Cd2Zn4S3Se3 (P3m1)

The starting structure is that of ZnS (P6_3mc), with 1/3 of the Zn replaced by Cd and 1/2 of the S replaced by Se in one ordered arrangement.

How was it computed?
We optimised the atoms and lattice with plane-wave HSE06 in our DFT code, keeping the symmetry. For comparison we relaxed it with r2SCAN (our DFT code) and the machine-learned potential PET-OMAD-S.

Computing times, on virtual CPUs of a shared AMD EPYC server
Method | k-points | One run
HSE06 (our DFT code) | 4×4×1 | 82 s on 1 CPU
r2SCAN (our DFT code) | 7×7×1 | 41 s on 1 CPU
mBJ (VASP) | 7×7×1 | not given
mTASK (VASP) | 7×7×1 | not given
DD-RSH-CAM (VASP) | 4×4×1 | not given
PET-OMAD-S | n/a | under 1 s on 1 CPU
One run is the wall time to compute the 12-atom cell from scratch, at fixed geometry with those k-points, plus any analysis of its bands, orbitals and charges, which differs between methods. One run of DD-RSH-CAM (VASP) leaves out the run for its permittivity. Semilocal runs correct the energies, forces and stresses of HSE06 (our DFT code) for a coarse k-mesh, and a single run's time leaves them out.

The formation energy's elemental references include the S8 molecule. The HSE06 k-mesh is coarse, which can put its gap about 0.05 eV off.

Where are the atoms?
Trigonal, P3m1 (No. 156), with a = 4.017 Å, c = 20.022 Å
S 1b (1/3, 2/3, 0.9617), 1b (1/3, 2/3, 0.3032), 1a (0, 0, 0.6209)
Zn 1c (2/3, 1/3, 0.3381), 1c (2/3, 1/3, 0.6553), 1a (0, 0, 0.5036), 1a (0, 0, 0.9966)
Se 1c (2/3, 1/3, 0.4612), 1c (2/3, 1/3, 0.7781), 1a (0, 0, 0.1195)
Cd 1b (1/3, 2/3, 0.8352), 1b (1/3, 2/3, 0.1767)

What does the calculation predict?
Property | HSE06 | r2SCAN | PET-OMAD-S
Band gap (eV) | 1.73 | 1.20 | n/a
Formation energy (eV/atom) | −0.827 | −0.827 | −0.655
Volume per atom (Å³) | 23.32 | 22.97 | 22.52
Bulk modulus (GPa) | n/a | n/a | 62
Harmonic-mean electron mass (m_e) | n/a | 0.149 | n/a
Harmonic-mean hole mass (m_e) | n/a | 0.43 | n/a

In HSE06 the gap is direct. mTASK in the program VASP disagrees on the band gap, giving 2.41 eV. All-electron WC in the program FLEUR disagrees on the band gap, giving 0.57 eV.

What is known of its stability?
At 0 K, HSE06 finds no imaginary vibration at the zone centre.